Ta2Ag2C (R-3m)

Ta2Ag2C was derived from Ti2Au2C (R-3m) by replacing Ti by Ta, then replacing Au by Ag.

How was it computed?
We optimised the atoms and lattice with plane-wave r2SCAN, keeping the symmetry. For comparison we relaxed it with the hybrid HSE06 and PBEsol.

Computing times, on virtual CPUs of a shared AMD EPYC server
Method | k-points | One run
r2SCAN | 14×14×14 | 1.9 min on 1 CPU
PBEsol | 14×14×14 | 70 s on 1 CPU
r2SCAN+SOC | 14×14×14 | 2.8 min on 2 CPUs
HSE06 | 11×11×11 | 62 s on 12 CPUs
One run is the wall time to compute the 5-atom cell from scratch, at fixed geometry with those k-points, plus any analysis of its bands, orbitals and charges, which differs between methods.

The formation energy's elemental references include diamond-cubic C. HSE06 tends to make a metal's bands too wide and its moments too large, so a GGA is often nearer to measurement. The density of states is a broadened average over interpolated bands, and can be 20% or more from the value at the Fermi level itself.

Where are the atoms?
data_Ta2Ag2C
_symmetry_space_group_name_H-M 'R-3m'
_symmetry_Int_Tables_number 166
_cell_length_a 3.069
_cell_length_b 3.069
_cell_length_c 28.413
_cell_angle_alpha 90
_cell_angle_beta 90
_cell_angle_gamma 120
loop_
_atom_site_label
_atom_site_fract_x
_atom_site_fract_y
_atom_site_fract_z
C1 0 0 0
Ta1 0 0 0.377
Ag1 0 0 0.1264

What is known of its stability?
At 0 K, PBEsol finds no imaginary vibration at the zone centre, though the machine-learned potential SevenNet-l3i5 finds it unstable against strain.

What does the calculation predict?
Property | Method and value
Formation energy (eV/atom) | r2SCAN gives −0.211, HSE06 gives −0.234, PBEsol gives −0.215
Volume per atom (Å³) | r2SCAN gives 15.45, HSE06 gives 15.58, PBEsol gives 15.09
Bulk modulus (GPa) | r2SCAN gives 160, HSE06 gives 150, PBEsol gives 169
Density of states at E_F (states/eV per atom) | r2SCAN gives 0.50, HSE06 gives 0.43, PBEsol gives 0.54
Shear modulus (GPa) | r2SCAN gives 47, HSE06 gives 39, PBEsol gives 51
Debye temperature from elasticity (K) | r2SCAN gives 259, HSE06 gives 237, PBEsol gives 270

It has no band gap in r2SCAN, and the states at the Fermi level are mainly Ta d. It has none in HSE06 either.